Relaxed structures: Si5Ge3

In Si5Ge3 at 2 GPa, every Ge atom was replaced by C or Sn. Each began in the structure of Si5Ge3, and the atoms and the lattice relaxed at 2 GPa within its symmetry.

Si5Ge3 (P-43m), at 2 GPa, relaxed in r2SCAN (our DFT code):
{"group": "P-43m", "cell": {"a": 5.479}, "sites": [["Ge", "3d", 0, 0, 0.5], ["Si", "1b", 0.5, 0.5, 0.5], ["Si", "4e", 0.2524, 0.2524, 0.7476]]}

Si5Ge3 (P-43m), at 2 GPa, relaxed in PBE+D3(BJ) (GPAW):
{"group": "P-43m", "cell": {"a": 5.483}, "sites": [["Ge", "3d", 0, 0, 0.5], ["Si", "1b", 0.5, 0.5, 0.5], ["Si", "4e", 0.2531, 0.2531, 0.7469]]}

Si5Ge3 (P-43m), at 2 GPa, relaxed in LAK (VASP):
{"group": "P-43m", "cell": {"a": 5.535}, "sites": [["Ge", "3d", 0, 0, 0.5], ["Si", "1b", 0.5, 0.5, 0.5], ["Si", "4e", 0.2534, 0.2534, 0.7466]]}

Si5C3 (P-43m), at 2 GPa, relaxed in r2SCAN (our DFT code):
{"group": "P-43m", "cell": {"a": 4.628}, "sites": [["C", "3d", 0, 0, 0.5], ["Si", "1b", 0.5, 0.5, 0.5], ["Si", "4e", 0.2297, 0.2297, 0.7703]]}

Si5C3 (P-43m), at 2 GPa, relaxed in PBEsol (our DFT code):
{"group": "P-43m", "cell": {"a": 4.619}, "sites": [["C", "3d", 0, 0, 0.5], ["Si", "1b", 0.5, 0.5, 0.5], ["Si", "4e", 0.2286, 0.2286, 0.7714]]}

Si5C3 (P-43m), at 2 GPa, relaxed in PBE+D3(BJ) (GPAW):
{"group": "P-43m", "cell": {"a": 4.62}, "sites": [["C", "3d", 0, 0, 0.5], ["Si", "1b", 0.5, 0.5, 0.5], ["Si", "4e", 0.2291, 0.2291, 0.7709]]}

Si5C3 (P-43m), at 2 GPa, relaxed in LAK (VASP):
{"group": "P-43m", "cell": {"a": 4.644}, "sites": [["C", "3d", 0, 0, 0.5], ["Si", "1b", 0.5, 0.5, 0.5], ["Si", "4e", 0.23, 0.23, 0.77]]}

Sn3Si5 (P-43m), at 2 GPa, relaxed in r2SCAN (our DFT code):
{"group": "P-43m", "cell": {"a": 5.816}, "sites": [["Si", "1b", 0.5, 0.5, 0.5], ["Si", "4e", 0.2631, 0.2631, 0.7369], ["Sn", "3d", 0, 0, 0.5]]}

Sn3Si5 (P-43m), at 2 GPa, relaxed in PBEsol (our DFT code):
{"group": "P-43m", "cell": {"a": 5.796}, "sites": [["Si", "1b", 0.5, 0.5, 0.5], ["Si", "4e", 0.2633, 0.2633, 0.7367], ["Sn", "3d", 0, 0, 0.5]]}

Sn3Si5 (P-43m), at 2 GPa, relaxed in PBE+D3(BJ) (GPAW):
{"group": "P-43m", "cell": {"a": 5.796}, "sites": [["Si", "1b", 0.5, 0.5, 0.5], ["Si", "4e", 0.2634, 0.2634, 0.7366], ["Sn", "3d", 0, 0, 0.5]]}

Sn3Si5 (P-43m), at 2 GPa, relaxed in LAK (VASP):
{"group": "P-43m", "cell": {"a": 5.881}, "sites": [["Si", "1b", 0.5, 0.5, 0.5], ["Si", "4e", 0.2641, 0.2641, 0.7359], ["Sn", "3d", 0, 0, 0.5]]}
